Relaxed structures: W2GeSi3

In W2GeSi3, one Ge atom in 4 was replaced by Zn or Sb. All runs used one cell of 24 atoms, in which the atoms and the lattice relaxed.

W2GeSi3 (P2/m), relaxed in PBEsol (VASP):
{"group": "P2/m", "cell": {"a": 4.566, "b": 4.568, "c": 7.919, "beta": 90.05}, "sites": [["Ge", "2n", 0.249, 0.5, 0.0876], ["Si", "2m", 0.0005, 0, 0.6667], ["Si", "2m", 0.4912, 0, 0.8304], ["Si", "2n", 0.2512, 0.5, 0.4215], ["W", "1a", 0, 0, 0], ["W", "1g", 0.5, 0, 0.5], ["W", "2n", 0.2485, 0.5, 0.7446]]}

Zn substituting for Ge in W2GeSi3 (P2/m), 1 in 4, relaxed in r2SCAN (VASP):
24
Lattice="-4.5778 4.5705 -0.0255 -4.5778 -4.5705 -0.0255 4.5584 0 7.9513" pbc="T T T"
W -4.56 0.035 -0.008
W -4.56 4.535 -0.008
Ge -3.503 -2.285 0.63
Ge -3.391 2.285 0.638
Si -6.82 -0.009 1.287
Si -2.242 0.009 1.312
W -1.154 -2.285 2.019
W -1.145 2.285 2.058
Si -4.583 0.001 2.617
Si -0.005 -0.001 2.642
Si -3.436 -2.285 3.305
Si -3.446 2.285 3.313
W -2.299 -4.568 3.944
W -2.299 -0.003 3.944
Si -1.175 -2.285 4.628
Si -1.16 2.285 4.589
Si -4.595 0.026 5.286
Si -0.017 -0.026 5.311
W -3.484 -2.285 5.859
W -3.418 2.285 5.861
Si -2.328 -0.055 6.577
Si 2.25 0.055 6.602
Zn -1.178 -2.285 7.212
Ge -1.176 2.285 7.233

Zn substituting for Ge in W2GeSi3 (P2/m), 1 in 4, relaxed in PBEsol (VASP):
24
Lattice="-4.5782 4.5547 -0.0344 -4.5782 -4.5547 -0.0344 4.5743 0 7.942" pbc="T T T"
W -4.561 0.034 -0.018
W -4.561 4.52 -0.018
Ge -3.501 -2.277 0.619
Ge -3.389 2.277 0.628
Si -6.822 -0.007 1.271
Si -2.244 0.007 1.305
W -1.15 -2.277 2.011
W -1.142 2.277 2.049
Si -4.577 0.001 2.602
Si 0.001 -0.001 2.636
Si -3.431 -2.277 3.287
Si -3.442 2.277 3.295
W -2.292 -4.552 3.931
W -2.292 -0.003 3.931
Si -1.164 -2.277 4.619
Si -1.15 2.277 4.579
Si -4.585 0.024 5.262
Si -0.007 -0.024 5.296
W -3.471 -2.277 5.841
W -3.408 2.277 5.843
Si -2.311 -0.054 6.56
Si 2.267 0.054 6.594
Zn -1.164 -2.277 7.199
Ge -1.163 2.277 7.217

Sb substituting for Ge in W2GeSi3 (P2/m), 1 in 4, relaxed in r2SCAN (VASP):
24
Lattice="-4.5972 4.6159 -0.0058 -4.5972 -4.6159 -0.0058 4.5433 0 8.0124" pbc="T T T"
W -4.574 0.028 0.007
W -4.574 4.588 0.007
Ge -3.418 -2.308 0.74
Ge -3.501 2.308 0.759
Si -6.853 0.005 1.368
Si -2.256 -0.005 1.373
W -1.156 -2.308 2.045
W -1.149 2.308 2.072
Si -4.616 -0.001 2.667
Si -0.019 0.001 2.673
Si -3.468 -2.308 3.384
Si -3.453 2.308 3.379
W -6.921 0.001 3.995
W -2.324 -0.001 4
Si -1.186 -2.308 4.559
Si -1.188 2.308 4.622
Si -4.63 -0.016 5.316
Si -0.032 0.016 5.322
W -3.524 -2.308 5.93
W -3.479 2.308 5.926
Si 2.179 -0.062 6.627
Si -2.418 0.062 6.621
Sb -1.213 -2.308 7.304
Ge -1.183 2.308 7.294

Sb substituting for Ge in W2GeSi3 (P2/m), 1 in 4, relaxed in PBEsol (VASP):
24
Lattice="-4.601 4.5968 -0.0174 -4.601 -4.5968 -0.0174 4.5673 0 8.0051" pbc="T T T"
W -4.578 0.029 -0.004
W -4.578 4.568 -0.004
Ge -3.418 -2.298 0.726
Ge -3.499 2.298 0.747
Si -6.859 0.004 1.343
Si -2.258 -0.004 1.361
W -1.152 -2.298 2.035
W -1.144 2.298 2.064
Si -4.61 -0.001 2.65
Si -0.009 0.001 2.668
Si -3.464 -2.298 3.364
Si -3.45 2.298 3.359
W -6.917 0 3.968
W -2.316 0 3.985
Si -1.173 -2.298 4.548
Si -1.173 2.298 4.613
Si -4.624 -0.015 5.292
Si -0.023 0.015 5.309
W -3.511 -2.298 5.91
W -3.466 2.298 5.904
Si 2.201 -0.061 6.62
Si -2.4 0.061 6.603
Sb -1.196 -2.298 7.285
Ge -1.167 2.298 7.275
